Relaxed structures: Ti4O5

In Ti4O5, one Ti atom in 16 was replaced by In or Sb. All runs used one cell of 36 atoms, in which the atoms and the lattice relaxed.

In substituting for Ti in Ti4O5 (I4/m), 1 in 16, relaxed in r2SCAN:
36
Lattice="-6.7376 0.0244 4.1343 0.0245 -6.6341 -4.1343 6.7376 -0.0244 4.1343" pbc="T T T"
O -0.58 -4.541 -2.062
O 2.194 -5.948 -2.015
Ti 1.862 -6.027 0
In -4.761 -5.876 0
O -2.648 -5.417 0
O 3.861 -5.306 0
Ti -0.699 -4.755 0
O 1.291 -4.051 0
O -1.219 -2.642 0
Ti 0.771 -2.047 0
O 0.015 -0.069 0
O 2.194 -5.948 2.015
Ti 4.212 -5.287 1.983
Ti 1.484 -3.811 2.015
O -3.292 -3.352 2.046
Ti 5.309 -2.621 2.027
Ti -4.146 -1.52 2.037
O -0.58 -4.541 2.062
Ti -5.253 -3.787 2.119
O 3.445 -3.376 2.088
Ti -1.429 -2.597 2.108
O 0.549 -1.955 2.069
Ti 2.591 -1.544 2.097
O -2.15 -0.672 2.06
Ti -2.525 -5.263 2.151
Ti -0.839 -4.818 4.134
O 1.192 -3.952 4.134
O -1.243 -2.717 4.134
Ti 0.759 -1.889 4.134
O 2.774 -1.275 4.134
O -3.989 -1.25 4.134
Ti -1.901 -0.743 4.134
Ti 4.818 -0.54 4.134
O -0.049 -0.017 4.134
O 0.549 -1.955 6.2
O -2.15 -0.672 6.209

In substituting for Ti in Ti4O5 (I4/m), 1 in 16, relaxed in PBEsol:
36
Lattice="-6.6446 0.0183 4.1377 0.0184 -6.5586 -4.1377 6.6446 -0.0183 4.1377" pbc="T T T"
O -0.562 -4.548 -2.086
O 2.148 -5.895 -2.026
O -0.023 -6.541 0
Ti 1.87 -5.98 0
In -4.69 -5.808 0
O -2.575 -5.327 0
O 3.844 -5.285 0
Ti -0.614 -4.604 0
O 1.417 -3.958 0
O -1.327 -2.64 0
Ti 0.66 -2.006 0
O -0.016 -0.043 0
O 2.148 -5.895 2.026
Ti 4.134 -5.168 1.988
Ti 1.392 -3.831 1.967
Ti -4.057 -1.46 2.021
Ti -2.511 -5.15 2.15
O -0.562 -4.548 2.086
O -3.3 -3.305 2.062
O 3.344 -3.323 2.075
Ti -1.409 -2.596 2.079
Ti 5.235 -2.615 2.059
O 0.575 -1.93 2.076
Ti 2.588 -1.478 2.116
O -2.091 -0.641 2.073
Ti -5.252 -3.813 2.17
Ti -0.823 -4.726 4.138
O 1.181 -3.881 4.138
O -1.245 -2.675 4.138
Ti 0.727 -1.846 4.138
O -3.952 -1.268 4.138
O 2.73 -1.336 4.138
Ti -1.87 -0.733 4.138
Ti 4.731 -0.632 4.138
O 0.575 -1.93 6.199
O -2.091 -0.641 6.203

In substituting for Ti in Ti4O5 (I4/m), 1 in 16, relaxed in HSE06:
36
Lattice="-6.7108 0.0255 4.1098 0.0255 -6.645 -4.1098 6.7108 -0.0255 4.1098" pbc="T T T"
O 2.181 -5.947 -1.988
O -0.603 -4.499 -2.041
Ti 1.833 -6.004 0
In -4.754 -5.894 0
O -2.658 -5.464 0
O 3.827 -5.306 0
Ti -0.704 -4.821 0
O 1.264 -4.06 0
O -1.189 -2.649 0
Ti 0.805 -2.079 0
O 0.008 -0.075 0
O 2.181 -5.947 1.988
Ti 4.21 -5.337 1.96
O -0.603 -4.499 2.041
Ti 1.508 -3.785 2.02
O -3.231 -3.359 2.029
Ti 5.312 -2.576 1.989
Ti -4.143 -1.554 2.038
Ti -2.501 -5.311 2.149
Ti -5.203 -3.76 2.09
O 3.48 -3.384 2.081
Ti -1.399 -2.551 2.121
O 0.533 -1.941 2.05
Ti 2.568 -1.58 2.072
O -2.142 -0.678 2.053
Ti -0.85 -4.848 4.11
O 1.181 -3.97 4.11
O -1.261 -2.744 4.11
Ti 0.756 -1.922 4.11
O -3.966 -1.251 4.11
O 2.74 -1.235 4.11
Ti -1.888 -0.758 4.11
Ti 4.793 -0.513 4.11
O -0.046 -0.043 4.11
O 0.533 -1.941 6.169
O -2.142 -0.678 6.167

In substituting for Ti in Ti4O5 (I4/m), 1 in 16, relaxed in HISS:
36
Lattice="-6.7219 0.0367 4.0927 0.0365 -6.6459 -4.0927 6.7219 -0.0367 4.0927" pbc="T T T"
O 2.18 -5.928 -1.97
O -0.606 -4.495 -2.049
Ti 1.781 -5.98 0
In -4.725 -5.896 0
O -2.629 -5.494 0
O 3.862 -5.343 0
Ti -0.668 -4.826 0
O 1.279 -4.028 0
O -1.15 -2.665 0
Ti 0.825 -2.072 0
O 0.038 -0.072 0
O 2.18 -5.928 1.97
Ti 4.221 -5.33 1.968
O -0.606 -4.495 2.049
Ti 1.511 -3.763 2.032
O -3.218 -3.35 2.009
Ti 5.305 -2.55 2.026
Ti -4.166 -1.543 2.014
O -2.173 -0.622 2.046
Ti -2.5 -5.293 2.125
Ti -5.21 -3.726 2.061
O 3.504 -3.387 2.083
Ti -1.417 -2.513 2.067
O 0.517 -1.943 2.05
Ti 2.556 -1.58 2.079
Ti -0.814 -4.889 4.093
O 1.221 -4.01 4.093
O -1.185 -2.76 4.093
Ti 0.826 -1.985 4.093
O -3.964 -1.249 4.093
O 2.73 -1.2 4.093
Ti -1.929 -0.837 4.093
Ti 4.831 -0.553 4.093
O -0.127 -0.113 4.093
O 0.517 -1.943 6.135
O -2.173 -0.622 6.14

Sb substituting for Ti in Ti4O5 (I4/m), 1 in 16, relaxed in r2SCAN:
36
Lattice="-6.951 -0.0526 4.0942 -0.0516 -6.7276 -4.0942 6.951 0.0526 4.0942" pbc="T T T"
O -0.638 -4.594 -2.116
O 2.427 -5.842 -1.657
O -0.268 -6.658 0
Sb -5.002 -6.359 0
Ti 1.653 -6.081 0
O 4.522 -5.396 0
O -2.546 -5.35 0
Ti -0.676 -4.745 0
O 1.205 -4.012 0
O -1.285 -2.716 0
Ti 0.84 -1.903 0
O 2.427 -5.842 1.657
Ti -5.437 -4.13 1.882
O -3.505 -3.369 1.894
Ti -2.678 -5.164 2.012
Ti -1.581 -2.692 2.047
Ti 5.37 -2.639 2.047
O 0.653 -2.142 2.035
Ti 2.697 -1.399 1.977
O -2.291 -0.692 2.047
Ti 4.273 -5.111 2.082
O -0.638 -4.594 2.116
Ti -4.254 -1.452 2.117
Ti 1.513 -4.077 2.212
O 3.446 -3.316 2.2
Ti -0.404 -5.062 4.094
O 1.066 -3.61 4.094
O -1.339 -2.496 4.094
O -4.039 -2.077 4.094
Ti 0.644 -1.672 4.094
O 2.709 -1.238 4.094
Ti -2.453 -0.757 4.094
Ti 4.716 -0.781 4.094
O 6.531 -0.24 4.094
O -2.291 -0.692 6.141
O 0.653 -2.142 6.153

Sb substituting for Ti in Ti4O5 (I4/m), 1 in 16, relaxed in PBEsol:
36
Lattice="-6.6954 0.0316 4.1274 0.0314 -6.6746 -4.1274 6.6954 -0.0316 4.1274" pbc="T T T"
O -0.567 -4.583 -2.053
O 2.314 -6.011 -1.824
O -0.068 -6.574 0
Sb -5.053 -6.065 0
Ti 1.823 -5.948 0
O -2.638 -5.414 0
O 4.112 -5.435 0
Ti -0.709 -4.715 0
O 1.272 -3.998 0
O -1.218 -2.672 0
Ti 0.883 -1.955 0
O 2.314 -6.011 1.824
Ti -2.529 -5.188 2.042
Ti -5.239 -3.985 1.978
O -3.31 -3.353 1.988
Ti 2.661 -1.494 1.978
Ti 4.167 -5.219 2.086
O -0.567 -4.583 2.053
Ti 1.456 -4.017 2.149
O 3.385 -3.384 2.139
Ti 5.264 -2.667 2.068
Ti -1.432 -2.635 2.06
O 0.633 -2.045 2.076
Ti -4.034 -1.462 2.149
O -2.101 -0.643 2.078
Ti -0.612 -4.663 4.127
O 1.235 -3.553 4.127
O -1.226 -2.674 4.127
O -3.731 -1.806 4.127
Ti 0.666 -1.721 4.127
O 2.628 -1.253 4.127
Ti -1.98 -0.751 4.127
Ti 4.582 -0.813 4.127
O 6.347 -0.195 4.127
O 0.633 -2.045 6.179
O -2.101 -0.643 6.177

Sb substituting for Ti in Ti4O5 (I4/m), 1 in 16, relaxed in HSE06:
36
Lattice="-7.046 -0.017 4.0326 -0.0176 -6.7591 -4.0326 7.046 0.017 4.0326" pbc="T T T"
O -0.584 -4.605 -2.096
O 2.514 -5.777 -1.628
O -0.221 -6.628 0
Sb -5.021 -6.398 0
Ti 1.714 -6.167 0
O -2.547 -5.442 0
O 4.7 -5.446 0
Ti -0.704 -4.765 0
O 1.181 -4.072 0
O -1.287 -2.766 0
Ti 0.872 -1.911 0
O 2.514 -5.777 1.628
Ti -5.517 -4.132 1.817
O -3.578 -3.343 1.813
Ti -2.655 -5.056 2.015
Ti 4.391 -5.039 2.018
Ti -1.603 -2.763 1.994
Ti 5.443 -2.746 2.038
O 0.722 -2.226 1.995
Ti 2.711 -1.387 1.961
O -2.373 -0.758 2.038
O -0.584 -4.605 2.096
Ti -4.335 -1.404 2.072
Ti 1.529 -4.115 2.216
O 3.468 -3.326 2.22
Ti -0.323 -5.136 4.033
O 1.06 -3.615 4.033
O -1.374 -2.423 4.033
O -4.126 -2.08 4.033
Ti 0.665 -1.615 4.033
O 2.822 -1.225 4.033
Ti 4.825 -0.85 4.033
Ti -2.564 -0.75 4.033
O 6.641 -0.314 4.033
O -2.373 -0.758 6.028
O 0.722 -2.226 6.07
